Relaxed structures: Li2AuF5

In Li2AuF5, every Li atom was replaced by Na or K. Each began in the structure of Li2AuF5, and the atoms and the lattice relaxed within its symmetry.

Li2AuF5 (Cmcm), unstable to distortion according to a learned potential, relaxed in PBE+D3(BJ):
{"group": "Cmcm", "cell": {"a": 4.624, "b": 10.433, "c": 9.739}, "sites": [["Au", "4c", 0, 0.2003, 0.25], ["F", "4c", 0, 0.1901, 0.75], ["F", "8f", 0, 0.0696, 0.1039], ["F", "8f", 0, 0.3258, 0.0988], ["Li", "8f", 0, 0.1186, 0.587]]}

K2AuF5 (Cmcm), relaxed in PBE+D3(BJ):
{"group": "Cmcm", "cell": {"a": 5.202, "b": 12.251, "c": 11.456}, "sites": [["Au", "4c", 0, 0.1688, 0.25], ["F", "4c", 0, 0.2779, 0.75], ["F", "8f", 0, 0.0562, 0.1282], ["F", "8f", 0, 0.2797, 0.1235], ["K", "8f", 0, 0.153, 0.5825]]}
